Relaxed structures: Ga3Al5P2As6

In Ga3Al5P2As6, one Al atom in 15 (site 4 of 5) was replaced by Be, Mg or In. All runs used one cell of 48 atoms, in which the atoms and the lattice relaxed.

Ga3Al5P2As6 (R3m), relaxed in r2SCAN+D3(BJ):
{"group": "R3m", "cell": {"a": 3.958, "c": 77.566}, "sites": [["Al", "3a", 0, 0, 0.1251], ["Al", "3a", 0, 0, 0.2496], ["Al", "3a", 0, 0, 0.376], ["Al", "3a", 0, 0, 0.7517], ["Al", "3a", 0, 0, 0.8739], ["As", "3a", 0, 0, 0.218], ["As", "3a", 0, 0, 0.3445], ["As", "3a", 0, 0, 0.5935], ["As", "3a", 0, 0, 0.7201], ["As", "3a", 0, 0, 0.8424], ["As", "3a", 0, 0, 0.969], ["Ga", "3a", 0, 0, 0.0004], ["Ga", "3a", 0, 0, 0.4983], ["Ga", "3a", 0, 0, 0.625], ["P", "3a", 0, 0, 0.0945], ["P", "3a", 0, 0, 0.4679]]}

Ga3Al5P2As6 (R3m), relaxed in HISS:
{"group": "R3m", "cell": {"a": 3.961, "c": 77.612}, "sites": [["Al", "3a", 0, 0, 0.1251], ["Al", "3a", 0, 0, 0.2496], ["Al", "3a", 0, 0, 0.376], ["Al", "3a", 0, 0, 0.7517], ["Al", "3a", 0, 0, 0.8739], ["As", "3a", 0, 0, 0.218], ["As", "3a", 0, 0, 0.3445], ["As", "3a", 0, 0, 0.5936], ["As", "3a", 0, 0, 0.7201], ["As", "3a", 0, 0, 0.8424], ["As", "3a", 0, 0, 0.969], ["Ga", "3a", 0, 0, 0.0004], ["Ga", "3a", 0, 0, 0.4983], ["Ga", "3a", 0, 0, 0.6251], ["P", "3a", 0, 0, 0.0945], ["P", "3a", 0, 0, 0.4679]]}

Be substituting for Al (site 4 of 5) in Ga3Al5P2As6 (R3m), 1 in 15, relaxed in r2SCAN:
48
Lattice="-0.0014 6.8549 0.0015 5.9344 3.4262 0.003 -1.988 -1.1478 -25.9174" pbc="T T T"
Ga -1.985 -1.146 -25.903
Ga -0.008 2.281 -25.902
Ga 1.97 5.708 -25.907
As -0.008 4.566 -25.049
As 3.947 4.565 -25.048
As 1.969 7.991 -25.048
Al -0.008 4.566 -22.589
Al 3.948 4.566 -22.588
Al 1.969 7.992 -22.588
As -0.009 -0.005 -21.752
As 1.969 3.422 -21.75
As 3.947 6.85 -21.746
Al -0.009 -0.005 -19.287
Al 1.969 3.422 -19.286
Al 3.947 6.849 -19.28
P -0.008 2.279 -18.543
P 3.947 2.28 -18.541
P 1.966 5.706 -18.542
Al -0.009 2.278 -16.157
Al 3.946 2.28 -16.155
Al 1.966 5.705 -16.155
P -0.016 4.561 -15.418
P 3.945 4.569 -15.417
P 1.971 7.988 -15.417
Ga -0.043 4.546 -13.043
Ga 3.949 4.607 -13.041
Ga 2.006 7.972 -13.041
As -0.01 -0.006 -12.216
As 1.968 3.421 -12.214
As 3.945 6.848 -12.072
Al -0.002 -0.001 -9.752
Al 1.976 3.425 -9.751
Be 3.955 6.854 -9.79
As -0.118 2.347 -9.035
As 2.084 5.774 -9.033
As 3.95 9.006 -9.032
Al -0.009 2.292 -6.601
Al 1.99 5.719 -6.599
Al 3.957 9.128 -6.598
As 1.971 1.147 -5.726
As 0.007 4.575 -5.726
As 3.956 4.561 -5.725
Ga 1.977 1.146 -3.294
Ga 0.005 4.573 -3.294
Ga 3.958 4.567 -3.292
As 0.001 0.001 -2.427
As 1.979 3.428 -2.425
As 3.957 6.855 -2.433

Be substituting for Al (site 4 of 5) in Ga3Al5P2As6 (R3m), 1 in 15, relaxed in PBEsol:
48
Lattice="-0.0011 6.8455 0.0013 5.9268 3.4218 0.0026 -1.984 -1.1455 -25.8672" pbc="T T T"
Ga -1.982 -1.144 -25.854
Ga -0.007 2.278 -25.853
Ga 1.968 5.701 -25.86
As -0.007 4.56 -25.002
As 3.942 4.56 -25.001
As 1.968 7.98 -25.001
Al -0.007 4.56 -22.544
Al 3.944 4.561 -22.542
Al 1.969 7.981 -22.542
As -0.007 -0.004 -21.702
As 1.968 3.418 -21.701
As 3.944 6.841 -21.696
Al -0.007 -0.004 -19.239
Al 1.968 3.418 -19.238
Al 3.943 6.841 -19.231
P -0.006 2.276 -18.501
P 3.943 2.279 -18.499
P 1.965 5.699 -18.5
Al -0.006 2.276 -16.118
Al 3.943 2.279 -16.116
Al 1.965 5.698 -16.117
P -0.015 4.556 -15.385
P 3.942 4.564 -15.383
P 1.971 7.978 -15.383
Ga -0.043 4.539 -13.013
Ga 3.945 4.603 -13.012
Ga 2.006 7.961 -13.012
As -0.008 -0.004 -12.192
As 1.968 3.418 -12.191
As 3.943 6.84 -12.039
Be 3.949 6.844 -9.775
Al -0.002 -0.001 -9.728
Al 1.973 3.421 -9.727
As -0.131 2.352 -9.035
As 2.097 5.775 -9.034
As 3.946 8.978 -9.032
Al -0.01 2.289 -6.602
Al 1.987 5.711 -6.601
Al 3.951 9.115 -6.6
As 1.967 1.145 -5.722
As 0.008 4.568 -5.722
As 3.951 4.554 -5.72
Ga 1.973 1.144 -3.292
Ga 0.005 4.567 -3.292
Ga 3.953 4.559 -3.291
As 0.001 0.001 -2.425
As 1.976 3.423 -2.423
As 3.951 6.845 -2.434

Be substituting for Al (site 4 of 5) in Ga3Al5P2As6 (R3m), 1 in 15, relaxed in r2SCAN+D3(BJ):
48
Lattice="-0.0016 6.8232 0.002 5.9067 3.4102 0.0041 -1.9822 -1.1444 -25.8" pbc="T T T"
Ga -1.979 -1.142 -25.786
Ga -0.01 2.269 -25.784
Ga 1.958 5.68 -25.79
As -0.011 4.543 -24.935
As 3.925 4.542 -24.933
As 1.957 7.952 -24.933
Al -0.011 4.543 -22.486
Al 3.926 4.543 -22.484
Al 1.957 7.953 -22.484
As -0.012 -0.006 -21.652
As 1.957 3.404 -21.65
As 3.926 6.816 -21.644
Al -0.012 -0.007 -19.199
Al 1.956 3.404 -19.197
Al 3.925 6.815 -19.19
P -0.012 2.266 -18.458
P 3.925 2.268 -18.456
P 1.954 5.677 -18.456
Al -0.012 2.266 -16.082
Al 3.924 2.268 -16.08
Al 1.953 5.677 -16.08
P -0.02 4.538 -15.347
P 3.923 4.545 -15.345
P 1.958 7.949 -15.345
Ga -0.046 4.523 -12.982
Ga 3.928 4.585 -12.98
Ga 1.995 7.934 -12.98
As -0.013 -0.007 -12.159
As 1.955 3.403 -12.157
As 3.924 6.815 -12.012
Al -0.003 -0.001 -9.707
Al 1.966 3.409 -9.705
Be 3.937 6.822 -9.745
As -0.121 2.337 -8.996
As 2.075 5.748 -8.994
As 3.93 8.961 -8.992
Al -0.008 2.282 -6.574
Al 1.981 5.693 -6.571
Al 3.939 9.086 -6.57
As 1.962 1.142 -5.701
As 3.938 4.54 -5.699
As 0.008 4.554 -5.701
Ga 1.969 1.141 -3.28
Ga 3.941 4.546 -3.277
Ga 0.006 4.553 -3.279
As 0.002 0.001 -2.416
As 1.97 3.412 -2.414
As 3.939 6.823 -2.422

Mg substituting for Al (site 4 of 5) in Ga3Al5P2As6 (R3m), 1 in 15, relaxed in r2SCAN:
48
Lattice="-0.0014 6.8891 0.0007 5.964 3.4433 0.0013 -1.9922 -1.1502 -26.114" pbc="T T T"
Ga -0.003 2.295 -26.071
Ga 3.973 2.294 -26.07
Ga 1.985 5.739 -26.06
As 1.985 1.148 -25.223
As -0.005 4.59 -25.223
As 3.974 4.589 -25.222
Al 1.984 1.147 -22.763
Al -0.004 4.591 -22.763
Al 3.973 4.589 -22.762
As -0.003 -0.002 -21.931
As 1.984 3.443 -21.931
As 3.971 6.886 -21.936
Al -0.004 -0.002 -19.466
Al 1.984 3.442 -19.465
Al 3.971 6.886 -19.472
P -0.008 2.295 -18.733
P 1.985 5.739 -18.732
P 3.97 9.179 -18.731
Al -0.01 2.297 -16.347
Al 1.987 5.741 -16.346
Al 3.97 9.176 -16.346
P 1.972 1.151 -15.616
P 0.005 4.596 -15.615
P 3.97 4.576 -15.616
Ga -0.01 4.587 -13.239
Ga 3.972 4.597 -13.24
Ga 1.989 8.031 -13.24
As 3.969 6.885 -12.43
As -0.005 -0.003 -12.348
As 1.983 3.441 -12.347
Al -0.001 0 -9.856
Al 1.987 3.443 -9.856
Mg 3.974 6.888 -9.881
As 0.071 2.252 -8.975
As 3.973 2.379 -8.974
As 1.908 5.695 -8.975
Al 0.023 2.285 -6.549
Al 3.978 2.322 -6.548
Al 1.968 5.729 -6.548
As -0.015 4.585 -5.689
As 3.977 4.61 -5.687
As 2.003 8.029 -5.687
Ga -0.004 4.591 -3.25
Ga 3.977 4.599 -3.248
Ga 1.994 8.035 -3.248
As 0.001 0 -2.403
As 1.989 3.445 -2.403
As 3.976 6.889 -2.387

Mg substituting for Al (site 4 of 5) in Ga3Al5P2As6 (R3m), 1 in 15, relaxed in PBEsol:
48
Lattice="-0.0015 6.8797 0.0007 5.9558 3.4386 0.0014 -1.9898 -1.1488 -26.0883" pbc="T T T"
Ga -0.004 2.292 -26.044
Ga 3.968 2.29 -26.043
Ga 1.982 5.731 -26.03
As 1.981 1.147 -25.197
As -0.006 4.584 -25.197
As 3.969 4.582 -25.196
Al 1.981 1.146 -22.738
Al -0.004 4.585 -22.738
Al 3.968 4.582 -22.737
As 1.981 3.438 -21.902
As -0.005 6.877 -21.902
As 3.965 6.876 -21.909
Al -0.004 -0.003 -19.439
Al 1.981 3.437 -19.438
Al 3.965 6.876 -19.447
P -0.008 2.292 -18.713
P 1.983 5.732 -18.711
P 3.964 9.166 -18.711
Al -0.011 2.294 -16.331
Al 1.986 5.733 -16.329
Al 3.964 9.162 -16.329
P 1.968 1.15 -15.605
P 0.005 4.59 -15.604
P 3.965 4.569 -15.604
Ga -0.01 4.581 -13.232
Ga 3.966 4.589 -13.233
Ga 1.985 8.021 -13.233
As 3.964 6.876 -12.424
As -0.005 -0.003 -12.344
As 1.98 3.436 -12.343
Al -0.001 0 -9.856
Al 1.984 3.438 -9.855
Mg 3.968 6.878 -9.878
As 0.069 2.25 -8.97
As 3.968 2.375 -8.969
As 1.907 5.688 -8.969
Al 0.025 2.28 -6.544
Al 3.972 2.321 -6.543
Al 1.963 5.721 -6.543
As -0.017 4.577 -5.68
As 3.971 4.606 -5.678
As 2.002 8.017 -5.678
Ga -0.005 4.584 -3.244
Ga 3.972 4.594 -3.242
Ga 1.992 8.024 -3.242
As 0.001 0 -2.398
As 1.986 3.44 -2.398
As 3.971 6.88 -2.38

Mg substituting for Al (site 4 of 5) in Ga3Al5P2As6 (R3m), 1 in 15, relaxed in r2SCAN+D3(BJ):
48
Lattice="-0.0025 6.8576 0.0013 5.9351 3.4266 0.0027 -1.987 -1.1472 -25.9977" pbc="T T T"
Ga -1.984 -1.146 -25.956
Ga -0.007 2.283 -25.954
Ga 1.971 5.711 -25.942
As 1.971 1.141 -25.109
As -0.01 4.567 -25.11
As 3.951 4.565 -25.108
Al 1.971 1.14 -22.661
Al -0.008 4.568 -22.66
Al 3.95 4.565 -22.659
As 1.97 3.425 -21.831
As -0.009 6.853 -21.831
As 3.947 6.852 -21.835
Al -0.007 -0.004 -19.377
Al 1.97 3.424 -19.376
Al 3.947 6.852 -19.383
P -0.012 2.283 -18.649
P 1.971 5.711 -18.647
P 3.946 9.134 -18.646
Al -0.015 2.284 -16.273
Al 1.973 5.712 -16.271
Al 3.946 9.131 -16.271
P 1.958 1.143 -15.546
P 0 4.572 -15.545
P 3.947 4.552 -15.545
Ga -0.014 4.565 -13.179
Ga 3.949 4.573 -13.18
Ga 1.974 7.993 -13.18
As 3.944 6.85 -12.371
As -0.009 -0.005 -12.293
As 1.969 3.422 -12.292
Al -0.003 -0.001 -9.815
Al 1.976 3.426 -9.813
Mg 3.953 6.855 -9.835
As 0.065 2.241 -8.936
As 3.95 2.364 -8.934
As 1.896 5.667 -8.934
Al 0.024 2.275 -6.52
Al 3.96 2.312 -6.519
Al 1.96 5.704 -6.518
As -0.015 4.564 -5.663
As 3.958 4.589 -5.66
As 1.993 7.992 -5.66
Ga -0.004 4.571 -3.236
Ga 3.959 4.578 -3.233
Ga 1.984 7.998 -3.233
As 0.002 0.001 -2.392
As 1.979 3.429 -2.391
As 3.957 6.857 -2.374

In substituting for Al (site 4 of 5) in Ga3Al5P2As6 (R3m), 1 in 15, relaxed in r2SCAN:
48
Lattice="0.0002 6.9071 0.0004 5.9821 3.4538 0.0007 -1.9963 -1.1526 -26.0614" pbc="T T T"
Ga -0.002 2.301 -26.018
Ga 3.986 2.301 -26.017
Ga 1.992 5.755 -26.008
As 1.992 1.152 -25.18
As -0.003 4.603 -25.18
As 3.987 4.603 -25.18
Al 1.992 1.151 -22.726
Al -0.002 4.603 -22.726
Al 3.987 4.603 -22.725
As -0.001 -0.001 -21.892
As 1.992 3.453 -21.892
As 3.986 6.906 -21.895
Al -0.002 -0.001 -19.433
Al 1.992 3.453 -19.432
Al 3.986 6.906 -19.436
P -0.004 2.303 -18.702
P 1.994 5.756 -18.701
P 3.987 9.206 -18.701
Al -0.007 2.305 -16.321
Al 1.998 5.758 -16.32
Al 3.987 9.203 -16.32
P 1.981 1.157 -15.579
P 0.01 4.611 -15.579
P 3.987 4.591 -15.579
Ga 1.976 1.161 -13.205
Ga 0.016 4.614 -13.205
Ga 3.987 4.585 -13.204
As 3.987 6.907 -12.455
As -0.001 -0.001 -12.321
As 1.993 3.453 -12.321
In 3.987 6.907 -9.853
Al -0.001 0 -9.849
Al 1.993 3.453 -9.848
As 0.109 2.239 -8.95
As 3.987 2.428 -8.95
As 1.884 5.692 -8.95
Al 0.015 2.293 -6.501
Al 3.987 2.32 -6.501
Al 1.978 5.747 -6.501
As -0.011 4.598 -5.683
As 3.988 4.617 -5.682
As 2.005 8.052 -5.682
Ga -0.005 4.602 -3.226
Ga 3.988 4.61 -3.226
Ga 1.999 8.055 -3.226
As 0 0 -2.406
As 1.994 3.454 -2.406
As 3.988 6.907 -2.392

In substituting for Al (site 4 of 5) in Ga3Al5P2As6 (R3m), 1 in 15, relaxed in PBEsol:
48
Lattice="-0.0027 6.8956 -0.0021 5.9677 3.4455 -0.0042 -1.9755 -1.1406 -26.0446" pbc="T T T"
Ga 0.012 2.306 -25.999
Ga 3.992 2.305 -26.001
Ga 2.001 5.753 -25.989
As 2.002 1.158 -25.161
As 0.01 4.604 -25.161
As 3.993 4.602 -25.164
Al 2 1.157 -22.706
Al 0.01 4.604 -22.706
Al 3.991 4.601 -22.708
As 2 3.454 -21.872
As 0.01 6.902 -21.872
As 3.987 6.9 -21.879
Al 0.011 0.006 -19.411
Al 1.999 3.453 -19.414
Al 3.987 6.9 -19.423
P 0.006 2.306 -18.682
P 2 5.753 -18.684
P 3.986 9.195 -18.686
Al 0.004 2.306 -16.308
Al 2 5.753 -16.309
Al 3.984 9.193 -16.312
P 1.988 1.158 -15.576
P 0.015 4.607 -15.576
P 3.986 4.59 -15.578
Ga 1.979 1.162 -13.211
Ga 0.022 4.611 -13.211
Ga 3.985 4.58 -13.213
As 3.983 6.898 -12.461
As 0.007 0.004 -12.332
As 1.995 3.451 -12.335
Al 0.005 0.003 -9.864
Al 1.993 3.45 -9.866
In 3.982 6.897 -9.865
As 0.109 2.24 -8.954
As 3.983 2.422 -8.957
As 1.887 5.687 -8.957
Al 0.018 2.292 -6.504
Al 3.982 2.317 -6.506
Al 1.976 5.739 -6.506
As -0.01 4.592 -5.677
As 3.981 4.61 -5.679
As 2.001 8.039 -5.679
Ga -0.005 4.595 -3.225
Ga 3.979 4.603 -3.227
Ga 1.994 8.042 -3.227
As 0.001 0.001 -2.399
As 1.99 3.448 -2.401
As 3.978 6.895 -2.387

In substituting for Al (site 4 of 5) in Ga3Al5P2As6 (R3m), 1 in 15, relaxed in r2SCAN+D3(BJ):
48
Lattice="-0.0038 6.8758 0.0017 5.9489 3.4346 0.0035 -1.9943 -1.1514 -25.9466" pbc="T T T"
Ga -0.012 2.286 -25.902
Ga 3.955 2.284 -25.9
Ga 1.97 5.723 -25.89
As 1.971 1.14 -25.069
As -0.016 4.576 -25.069
As 3.954 4.574 -25.067
Al 1.973 1.141 -22.624
Al -0.012 4.578 -22.624
Al 3.956 4.575 -22.623
As -0.01 -0.006 -21.795
As 1.971 3.432 -21.794
As 3.952 6.867 -21.796
Al -0.008 -0.005 -19.346
Al 1.974 3.432 -19.344
Al 3.955 6.869 -19.348
P -0.013 2.288 -18.612
P 1.974 5.725 -18.61
P 3.953 9.158 -18.609
Al -0.011 2.291 -16.24
Al 1.978 5.727 -16.238
Al 3.956 9.158 -16.237
P 1.966 1.146 -15.51
P -0.001 4.585 -15.51
P 3.957 4.567 -15.509
Ga 1.961 1.152 -13.149
Ga 0.01 4.591 -13.149
Ga 3.96 4.559 -13.147
As 3.957 6.87 -12.402
As -0.006 -0.004 -12.274
As 1.976 3.433 -12.272
Al -0.003 -0.002 -9.814
Al 1.978 3.435 -9.812
In 3.96 6.872 -9.812
As 0.102 2.227 -8.911
As 3.961 2.412 -8.909
As 1.868 5.664 -8.91
Al 0.012 2.282 -6.472
Al 3.964 2.306 -6.47
Al 1.963 5.719 -6.47
As -0.017 4.576 -5.653
As 3.961 4.592 -5.651
As 1.987 8.012 -5.651
Ga -0.008 4.58 -3.209
Ga 3.964 4.587 -3.207
Ga 1.984 8.017 -3.207
As -0.002 -0.001 -2.394
As 1.98 3.436 -2.392
As 3.961 6.873 -2.376

In substituting for Al (site 4 of 5) in Ga3Al5P2As6 (R3m), 1 in 15, relaxed in HISS:
48
Lattice="0.0052 6.8713 -0.0019 5.9585 3.4402 -0.0038 -1.9737 -1.1395 -25.9354" pbc="T T T"
Ga 0.013 2.297 -25.894
Ga 3.984 2.3 -25.896
Ga 2.001 5.734 -25.887
As 1.999 1.156 -25.067
As 0.015 4.588 -25.067
As 3.988 4.591 -25.069
Al 1.995 1.154 -22.621
Al 0.013 4.586 -22.621
Al 3.985 4.588 -22.622
As 0.012 0.006 -21.784
As 1.999 3.444 -21.786
As 3.987 6.881 -21.791
Al 0.008 0.005 -19.336
Al 1.996 3.442 -19.338
Al 3.984 6.879 -19.345
P 0.01 2.297 -18.604
P 2.001 5.734 -18.606
P 3.988 9.169 -18.608
Al 0.006 2.296 -16.235
Al 1.999 5.733 -16.236
Al 3.984 9.166 -16.238
P 1.989 1.155 -15.502
P 0.018 4.589 -15.502
P 3.983 4.582 -15.504
Ga 1.976 1.158 -13.143
Ga 0.023 4.592 -13.143
Ga 3.979 4.569 -13.145
As 3.982 6.878 -12.4
As 0.007 0.004 -12.274
As 1.995 3.441 -12.276
Al 0.003 0.002 -9.812
Al 1.992 3.439 -9.814
In 3.98 6.876 -9.815
As 0.11 2.234 -8.916
As 3.977 2.415 -8.918
As 1.892 5.671 -8.918
Al 0.02 2.282 -6.474
Al 3.974 2.313 -6.476
Al 1.976 5.72 -6.476
As -0.004 4.577 -5.654
As 3.978 4.599 -5.656
As 2.006 8.014 -5.656
Ga 0 4.579 -3.21
Ga 3.975 4.589 -3.211
Ga 1.997 8.016 -3.211
As 0.002 0.001 -2.395
As 1.99 3.439 -2.397
As 3.978 6.876 -2.387
